Relaxed structures: CO2

In CO2, every O atom was replaced by S or Se. Each began in the structure of CO2, and the atoms and the lattice relaxed within its symmetry.

CO2 (P42/mnm), relaxed in LDA (VASP):
{"group": "P4_2/mnm", "cell": {"a": 4.068, "c": 4.34}, "sites": [["C", "2a", 0, 0, 0], ["O", "4f", 0.2029, 0.2029, 0]]}
